Crystal record: Dy4RhNi6Sn6 (Im-3m)

The starting structure is that of Lu4Rh7Ge6 (Im-3m), with Lu replaced by Dy, the Rh on one of its sites replaced by Ni, and Ge replaced by Sn.

VASP relaxed the atoms and the lattice in PBE, with PBE PAW potentials (Ni_pv, Rh_pv, Sn_d, Dy_3), a 520 eV cutoff, Gaussian smearing of 0.1 eV and 4×4×4 k-points along the computed cell's own vectors. The spins are collinear and spin–orbit coupling is left out, so no moment has an orbital part. An atom's moment is the part within a sphere round it, so the atoms' moments needn't add up to the cell's.

Computing times, on virtual CPUs of a shared Intel Xeon server
Method | k-points | Work | Runs | Total CPU time
PBE (VASP) | 4×4×4 | 1 cell of 17 atoms, relaxed | 4 | 2.2 h
A total includes any relaxation, mostly from another method's geometry, and further runs for band edges, spin states, other properties or references, whose cells and meshes can differ.

The 4f electrons of Dy are frozen in the core, as in Dy³⁺, so no computed moment includes theirs. By Hund's rules the free ion has 10 μB, from spin and orbit together, and a crystal's field can lower that. The PBE formation energy is against the pure elements, each relaxed by the same method, and has no fitted corrections. In a test on known compounds, such values lay typically 0.05 eV per atom from measured enthalpies, and over 0.18 in one case of ten. It doesn't show whether the crystal is stable against other compounds.

The crystal is cubic, Im-3m (No. 229), with a = 8.631 Å. These and the sites are of the conventional cell, and the computed one has 17 atoms.

Element | Site | Position | Spin moment in PBE, without the 4f electrons of Dy (μB)
Ni | 12d | 0, 1/4, 1/2 | 0.00
Rh | 2a | 0, 0, 0 | 0.00
Sn | 12e | 0, 0, 0.3206 | 0.00
Dy | 8c | 1/4, 1/4, 1/4 | 0.00

Net spin moment of the 17-atom cell, without the 4f electrons of Dy: PBE gives 0.00 μB
Formation energy: PBE gives −0.543 eV/atom
Volume: PBE gives 18.91 Å³ per atom

In PBE the state given has no atom with a moment of 0.1 μB or more, and no gap or one of under 0.1 eV. Its spins started with sizes of 1.5 μB on Ni. The crystal was first relaxed from a start with parallel spins, and two other patterns of signs were then tried at that geometry. Both ended with much the same moments as the first. An order that wasn't tried may lie lower. The relaxation kept the symmetry of the atoms and their starting spins. Any distortions of under 0.02 Å were then averaged out.